Relaxed structures: Sr2Pd4ZnSi3

The amount of Ga in Sr2Pd4ZnSi3 was varied, by putting it in place of one Si atom (5-fold site) in cells of 50 and 20 atoms. In each cell the atoms and the lattice relaxed.

Sr2Pd4ZnSi3 (P-4m2), relaxed in HSE03:
{"group": "P-4m2", "cell": {"a": 4.362, "c": 9.892}, "sites": [["Pd", "1a", 0, 0, 0], ["Pd", "1b", 0.5, 0.5, 0], ["Pd", "2g", 0, 0.5, 0.633], ["Si", "1d", 0, 0, 0.5], ["Si", "2g", 0, 0.5, 0.8812], ["Sr", "2g", 0, 0.5, 0.2518], ["Zn", "1c", 0.5, 0.5, 0.5]]}

Ga substituting for Si (5-fold site) in Sr2Pd4ZnSi3 (P-4m2), 6.67% Ga, relaxed in r2SCAN:
50
Lattice="4.382 8.7262 0 -8.7162 4.3392 0 0 0 9.902" pbc="T T T"
Pd -2.306 2.18 0.047
Pd 0.039 4.489 0.04
Pd -6.401 6.518 0.047
Pd -2.145 6.551 0
Pd -4.323 8.697 0.006
Pd -0.001 8.727 0.006
Pd -2.18 10.872 0
Pd -4.364 12.934 0.04
Si -6.558 4.341 1.167
Si -2.148 4.357 1.167
Si -6.515 8.692 1.189
Si -2.162 8.712 1.221
Si 2.191 8.731 1.189
Sr 0.005 2.179 2.488
Sr -4.32 6.518 2.496
Sr 0.028 6.565 2.5
Sr -4.353 10.858 2.5
Sr -0.005 10.906 2.496
Pd -6.535 4.348 3.636
Pd -2.172 4.349 3.636
Pd 2.18 4.359 3.663
Pd -2.162 8.712 3.693
Pd 2.211 8.725 3.663
Zn -2.239 2.183 4.942
Si 0.001 4.402 4.942
Zn -6.468 6.515 4.942
Si -4.326 13.022 4.942
Si -4.353 4.349 4.951
Zn -2.145 6.509 4.95
Zn 2.196 6.542 4.954
Si -4.354 8.68 4.954
Si 0.029 8.744 4.954
Zn -2.179 10.915 4.95
Pd 0.005 2.179 6.094
Pd 0.024 6.565 6.247
Pd -4.349 10.859 6.247
Pd -4.389 2.19 6.256
Pd -4.317 6.507 6.256
Sr -2.155 4.338 7.417
Sr 2.18 4.341 7.409
Sr -6.552 4.359 7.417
Sr -2.162 8.712 7.396
Sr 2.212 8.743 7.409
Ga 0.005 2.179 8.75
Si -4.31 6.526 8.705
Si 0.022 6.574 8.692
Si -4.347 10.849 8.692
Si -0.015 10.897 8.705
Pd -4.353 4.349 9.895
Pd 2.196 6.542 9.886

Ga substituting for Si (5-fold site) in Sr2Pd4ZnSi3 (P-4m2), 6.67% Ga, relaxed in PBEsol:
50
Lattice="4.3429 8.6503 0 -8.639 4.3017 0 0 0 9.8476" pbc="T T T"
Pd -2.268 2.157 0.045
Pd 0.038 4.434 0.038
Pd -6.361 6.465 0.045
Pd -2.129 6.491 0.001
Pd -4.286 8.624 0.007
Pd 0 8.649 0.007
Pd -2.158 10.781 0.001
Pd -4.325 12.839 0.038
Si -6.497 4.304 1.173
Si -2.132 4.319 1.173
Si -6.455 8.622 1.196
Si -2.143 8.636 1.223
Si 2.168 8.65 1.196
Sr 0.005 2.16 2.475
Sr -4.284 6.464 2.485
Sr 0.025 6.505 2.489
Sr -4.312 10.767 2.489
Sr -0.003 10.809 2.485
Pd -6.477 4.311 3.611
Pd -2.153 4.312 3.611
Pd 2.163 4.322 3.637
Pd 2.19 8.649 3.637
Pd -2.143 8.636 3.666
Zn -2.214 2.164 4.914
Si -4.315 4.311 4.922
Si 0.002 4.359 4.913
Zn -6.416 6.459 4.914
Zn -2.13 6.454 4.922
Zn 2.176 6.485 4.925
Si -4.314 8.61 4.927
Si 0.027 8.663 4.927
Zn -2.157 10.818 4.922
Si -4.288 12.914 4.913
Pd 0.005 2.16 6.076
Pd -4.348 2.168 6.227
Pd -4.282 6.454 6.227
Pd 0.022 6.503 6.217
Pd -4.309 10.77 6.217
Sr -6.49 4.319 7.371
Sr -2.14 4.303 7.371
Sr 2.164 4.308 7.363
Sr -2.143 8.636 7.353
Sr 2.189 8.663 7.363
Si 0.02 6.513 8.639
Si -4.307 10.759 8.639
Ga 0.005 2.16 8.675
Si -4.277 6.471 8.652
Si -0.01 10.801 8.652
Pd -4.315 4.311 9.842
Pd 2.176 6.485 9.834

Ga substituting for Si (5-fold site) in Sr2Pd4ZnSi3 (P-4m2), 6.67% Ga, relaxed in HSE06:
50
Lattice="4.4385 8.8656 0 -8.8735 4.4311 0 0 0 9.6412" pbc="T T T"
Pd 0.035 4.736 0.049
Pd -4.352 8.787 0.017
Pd -0.083 8.942 0.017
Pd -4.469 12.993 0.049
Pd -2.543 2.24 0.066
Pd -6.33 6.624 0.066
Si -6.716 4.435 1.028
Si -2.157 4.429 1.028
Si -6.665 8.808 1.057
Si 2.231 8.921 1.057
Si -2.217 8.865 1.232
Sr 0 2.216 2.41
Sr -4.38 6.625 2.449
Sr 0.041 6.696 2.445
Sr -4.476 11.033 2.445
Sr -0.054 11.104 2.449
Pd -2.229 4.399 3.483
Pd 2.186 4.428 3.537
Pd -6.644 4.465 3.483
Pd 2.253 8.87 3.537
Pd -2.217 8.865 3.678
Zn -2.277 2.219 4.814
Si -4.436 4.432 4.832
Si -0.031 4.474 4.812
Zn -6.596 6.645 4.814
Zn -2.17 6.556 4.818
Zn 2.22 6.649 4.829
Si -4.503 8.834 4.838
Si 0.069 8.896 4.838
Zn -2.264 11.173 4.818
Si -4.404 13.255 4.812
Pd 0 2.216 5.955
Pd -4.388 6.628 6.081
Pd 0.021 6.69 6.089
Pd -4.456 11.039 6.089
Pd -0.046 11.101 6.081
Sr -2.177 4.382 7.241
Sr 2.164 4.376 7.235
Sr -6.696 4.481 7.241
Sr -2.217 8.865 7.16
Sr 2.275 8.922 7.235
Si -4.296 6.619 8.487
Si 0.037 6.781 8.486
Si -4.471 10.948 8.486
Si -0.138 11.11 8.487
Ga 0 2.216 8.721
Pd -4.436 4.432 9.618
Pd 2.22 6.649 9.61
Pd -2.127 6.747 9.64
Pd -2.307 10.982 9.64

Ga substituting for Si (5-fold site) in Sr2Pd4ZnSi3 (P-4m2), 6.67% Ga, relaxed in HSE03:
50
Lattice="4.4318 8.853 0 -8.8668 4.428 0 0 0 9.6811" pbc="T T T"
Pd -2.137 6.731 -0.001
Pd -4.356 8.785 0.016
Pd -0.08 8.922 0.016
Pd -2.299 10.976 -0.001
Pd -2.524 2.238 0.064
Pd 0.032 4.717 0.051
Pd -6.344 6.617 0.064
Pd -4.467 12.991 0.051
Si -6.706 4.429 1.045
Si -2.162 4.425 1.045
Si -6.659 8.805 1.069
Si 2.223 8.903 1.069
Si -2.218 8.854 1.234
Sr 0 2.213 2.418
Sr -4.383 6.619 2.455
Sr 0.036 6.684 2.452
Sr -4.472 11.024 2.452
Sr -0.053 11.089 2.455
Pd -2.225 4.397 3.504
Pd -6.642 4.458 3.504
Pd 2.184 4.422 3.553
Pd 2.247 8.858 3.553
Pd -2.218 8.854 3.687
Zn -2.269 2.216 4.834
Si -4.434 4.427 4.847
Si -0.028 4.464 4.832
Zn -6.598 6.639 4.834
Zn -2.176 6.556 4.839
Zn 2.216 6.64 4.847
Zn -2.259 11.152 4.839
Si -4.408 13.244 4.832
Si -4.496 8.825 4.854
Si 0.06 8.883 4.854
Pd 0 2.213 5.989
Pd -4.475 2.236 6.105
Pd -4.392 6.619 6.105
Pd 0.018 6.678 6.111
Pd -4.453 11.03 6.111
Sr -2.218 8.854 7.194
Sr -2.178 4.383 7.272
Sr 2.168 4.373 7.266
Sr -6.689 4.472 7.272
Sr 2.263 8.906 7.266
Si -4.306 6.618 8.521
Si 0.03 6.764 8.517
Si -4.465 10.944 8.517
Si -0.129 11.09 8.521
Ga 0 2.213 8.748
Pd 2.216 6.64 9.647
Pd -4.434 4.427 9.656

Ga substituting for Si (5-fold site) in Sr2Pd4ZnSi3 (P-4m2), 16.7% Ga, relaxed in r2SCAN:
20
Lattice="-4.3735 4.3647 0 -4.3735 -4.3647 0 4.3735 0 9.9304" pbc="T T T"
Pd -4.374 -4.305 0.046
Pd -6.501 -2.182 0.036
Pd -2.246 -2.182 0.036
Pd -4.374 -0.06 0.046
Si -6.56 0 1.198
Si -2.187 0 1.198
Sr -4.374 -2.182 2.541
Sr -4.374 2.182 2.462
Pd -6.56 0 3.672
Pd -2.187 0 3.672
Zn -2.107 -2.182 4.953
Si 0 -0.052 4.956
Si -4.374 0.052 4.956
Zn -2.267 2.182 4.953
Pd 0 2.182 6.076
Pd 0 -2.182 6.335
Sr -2.187 0 7.426
Sr 2.187 0 7.426
Ga 0 2.182 8.701
Si 0 -2.182 8.756

Ga substituting for Si (5-fold site) in Sr2Pd4ZnSi3 (P-4m2), 16.7% Ga, relaxed in PBEsol:
20
Lattice="-4.3253 4.3157 0 -4.3253 -4.3157 0 4.3253 0 9.9094" pbc="T T T"
Pd -4.325 -4.268 0.046
Pd -6.441 -2.158 0.038
Pd -2.21 -2.158 0.038
Pd -4.325 -0.048 0.046
Si -6.488 0 1.215
Si -2.163 0 1.215
Sr -4.325 -2.158 2.537
Sr -4.325 2.158 2.463
Pd -6.488 0 3.659
Pd -2.163 0 3.659
Zn -2.081 -2.158 4.943
Si 0 -0.054 4.943
Si -4.325 0.054 4.943
Zn -2.244 2.158 4.943
Pd 0 2.158 6.065
Pd 0 -2.158 6.333
Sr -2.163 0 7.405
Sr 2.163 0 7.405
Ga 0 2.158 8.648
Si 0 -2.158 8.734

Ga substituting for Si (5-fold site) in Sr2Pd4ZnSi3 (P-4m2), 16.7% Ga, relaxed in HSE06:
20
Lattice="-4.455 4.4452 0 -4.455 -4.4452 0 4.455 0 9.6408" pbc="T T T"
Pd -4.455 -4.354 0.05
Pd -6.587 -2.223 0.04
Pd -2.323 -2.223 0.04
Pd -4.455 -0.091 0.05
Si -6.683 0 1.099
Si -2.228 0 1.099
Sr -4.455 2.223 2.388
Sr -4.455 -2.223 2.457
Pd -6.683 0 3.553
Pd -2.228 0 3.553
Zn -2.164 -2.223 4.807
Si -4.455 0.039 4.82
Si 0 -0.039 4.82
Zn -2.291 2.223 4.807
Pd 0 2.223 5.921
Pd 0 -2.223 6.13
Sr -2.228 0 7.221
Sr 2.228 0 7.221
Si 0 -2.223 8.527
Ga 0 2.223 8.524

Ga substituting for Si (5-fold site) in Sr2Pd4ZnSi3 (P-4m2), 16.7% Ga, relaxed in HSE03:
20
Lattice="-4.4458 4.4375 0 -4.4458 -4.4375 0 4.4458 0 9.6958" pbc="T T T"
Pd -4.446 -4.35 0.049
Pd -6.578 -2.219 0.041
Pd -2.313 -2.219 0.041
Pd -4.446 -0.087 0.049
Si -6.669 0 1.113
Si -2.223 0 1.113
Sr -4.446 2.219 2.401
Sr -4.446 -2.219 2.472
Pd -6.669 0 3.571
Pd -2.223 0 3.571
Zn -2.156 -2.219 4.834
Si -4.446 0.041 4.846
Si 0 -0.041 4.846
Zn -2.29 2.219 4.834
Pd 0 2.219 5.952
Pd 0 -2.219 6.172
Sr -2.223 0 7.261
Sr 2.223 0 7.261
Si 0 -2.219 8.574
Ga 0 2.219 8.562
